Relaxed structures: MoSeS

In MoSeS, one S atom in 8 (site 2 of 2) was replaced by Cl or Te. All runs used one cell of 24 atoms, in which the atoms and the lattice relaxed.

Cl substituting for S (site 2 of 2) in MoSeS (C2/m), 1 in 8, relaxed in PBE+D3(BJ) (VASP):
24
Lattice="-5.5495 3.2081 0.0043 5.5501 3.2092 -0.0051 2.5311 -1.6026 -12.5069" pbc="T T T"
Se 3.518 -0.001 -11.113
Se 3.519 3.212 -11.113
S 0.736 1.605 -10.909
S 6.286 1.606 -10.912
Mo 1.667 0.003 -9.387
Mo -1.11 1.605 -9.382
Mo 4.437 1.606 -9.39
Mo 1.669 3.208 -9.386
S -2.033 3.21 -7.856
S 3.518 3.21 -7.858
Se 0.741 1.606 -7.663
Se 0.74 4.814 -7.667
Se 1.781 0 -4.86
Se 1.795 3.208 -4.833
S -0.979 1.588 -4.669
S 4.571 1.621 -4.671
Mo 0.845 1.584 -3.132
Mo -1.9 3.206 -3.137
Mo 3.671 3.212 -3.134
Mo 0.849 4.834 -3.131
S -3.747 3.209 -1.608
Cl 1.794 3.212 -1.497
Se -0.993 1.614 -1.388
Se -0.993 4.805 -1.394

Cl substituting for S (site 2 of 2) in MoSeS (C2/m), 1 in 8, relaxed in LDA (CP2K):
24
Lattice="-5.5194 3.1903 0.0002 5.5201 3.1915 -0.0009 2.5081 -1.5937 -12.4781" pbc="T T T"
Se 3.495 0 -11.082
Se 3.496 3.194 -11.081
S 0.73 1.597 -10.878
S 6.25 1.597 -10.878
Mo 1.654 0.003 -9.369
Mo -1.109 1.596 -9.366
Mo 4.408 1.598 -9.37
Mo 1.655 3.191 -9.368
S -2.027 3.193 -7.853
S 3.493 3.192 -7.851
Se 0.73 1.597 -7.657
Se 0.73 4.788 -7.662
Se 1.769 0 -4.835
Se 1.782 3.19 -4.808
S -0.978 1.579 -4.648
S 4.542 1.611 -4.645
Mo 0.835 1.576 -3.121
Mo -1.893 3.188 -3.128
Mo 3.647 3.194 -3.121
Mo 0.839 4.806 -3.119
S -3.733 3.191 -1.613
Cl 1.775 3.194 -1.509
Se -0.993 1.605 -1.39
Se -0.992 4.778 -1.395

Te substituting for S (site 2 of 2) in MoSeS (C2/m), 1 in 8, relaxed in PBE+D3(BJ) (VASP):
24
Lattice="-5.5914 3.2299 0.0449 5.5914 3.23 -0.0449 2.6412 -1.6151 -12.6811" pbc="T T T"
Se 3.556 -0.014 -11.205
Se 3.556 3.244 -11.205
S 0.76 1.615 -10.99
S 6.358 1.615 -11.03
Mo 1.707 0.001 -9.476
Mo -1.086 1.614 -9.45
Mo 4.501 1.615 -9.509
Mo 1.707 3.228 -9.476
S 3.584 3.226 -7.975
S -2.006 3.233 -7.932
Se 0.789 1.616 -7.754
Se 0.782 4.844 -7.76
Se 1.864 0 -4.965
Se 1.856 3.231 -4.908
S -0.947 1.626 -4.751
S 4.644 1.605 -4.796
Mo 3.769 3.23 -3.27
Mo 0.915 1.586 -3.242
Mo -1.862 3.23 -3.21
Mo 0.914 4.874 -3.241
S -3.713 3.23 -1.683
Se -0.923 1.617 -1.5
Se -0.923 4.843 -1.5
Te 1.893 3.23 -1.346

Te substituting for S (site 2 of 2) in MoSeS (C2/m), 1 in 8, relaxed in LDA (CP2K):
24
Lattice="-5.5671 3.2151 0.0471 5.5671 3.2151 -0.0469 2.6342 -1.6078 -12.7237" pbc="T T T"
Se 3.536 -0.013 -11.211
Se 3.537 3.228 -11.211
S 0.756 1.607 -10.993
S 6.328 1.608 -11.036
Mo 1.698 0.002 -9.494
Mo -1.083 1.607 -9.469
Mo 4.479 1.608 -9.529
Mo 1.698 3.213 -9.495
S -1.998 3.218 -7.962
S 3.568 3.212 -8.007
Se 0.783 1.609 -7.785
Se 0.777 4.822 -7.791
Se 1.859 -0.001 -4.977
Se 1.854 3.215 -4.916
S -0.937 1.615 -4.762
S 4.63 1.6 -4.808
Mo 0.916 1.578 -3.266
Mo 3.759 3.215 -3.293
Mo 0.916 4.852 -3.266
Mo -1.847 3.215 -3.235
S -3.691 3.215 -1.724
Se -0.91 1.609 -1.541
Se -0.91 4.821 -1.541
Te 1.89 3.215 -1.371
